Relaxed structures: AlB2N3

A uniaxial stress strained AlB2N3 along [001]. Positive strain is tensile. Indices refer to the conventional cell of the ordered crystal (Cm). The atoms and the rest of the lattice relaxed, so that the only stress is the imposed one.

AlB2N3 (Cm), -1% uniaxial strain along [001], relaxed in PBE (VASP):
{"group": "Cm", "cell": {"a": 5.828, "b": 2.64, "c": 6.985, "beta": 101.24}, "sites": [["Al", "2a", 0.2631, 0, 0.6872], ["B", "2a", 0.0383, 0, 0.0066], ["B", "2a", 0.1431, 0.5, 0.3219], ["N", "2a", 0.0733, 0.5, 0.1069], ["N", "2a", 0.178, 0, 0.4198], ["N", "2a", 0.4745, 0.5, 0.7901]]}

AlB2N3 (Cm), +1% uniaxial strain along [001], relaxed in PBE (VASP):
{"group": "Cm", "cell": {"a": 5.82, "b": 2.639, "c": 7.126, "beta": 104.41}, "sites": [["Al", "2a", 0.2603, 0, 0.687], ["B", "2a", 0.0461, 0, 0.0064], ["B", "2a", 0.1394, 0.5, 0.3217], ["N", "2a", 0.0767, 0.5, 0.107], ["N", "2a", 0.1682, 0, 0.4199], ["N", "2a", 0.4796, 0.5, 0.7905]]}

AlB2N3 (Cm), +2% uniaxial strain along [001], relaxed in PBE (VASP):
{"group": "Cm", "cell": {"a": 5.817, "b": 2.638, "c": 7.198, "beta": 105.96}, "sites": [["Al", "2a", 0.2588, 0, 0.6868], ["B", "2a", 0.0499, 0, 0.0066], ["B", "2a", 0.1377, 0.5, 0.3215], ["N", "2a", 0.0783, 0.5, 0.1071], ["N", "2a", 0.1636, 0, 0.4196], ["N", "2a", 0.482, 0.5, 0.7908]]}

AlB2N3 (Cm), +2% uniaxial strain along [001], other dimensions held, relaxed in PBE (VASP):
{"group": "Cm", "cell": {"a": 5.83, "b": 2.64, "c": 7.196, "beta": 103.06}, "sites": [["Al", "2a", 0.2614, 0, 0.686], ["B", "2a", 0.0428, 0, 0.0067], ["B", "2a", 0.1408, 0.5, 0.3209], ["N", "2a", 0.0754, 0.5, 0.1074], ["N", "2a", 0.1722, 0, 0.4194], ["N", "2a", 0.4776, 0.5, 0.792]]}
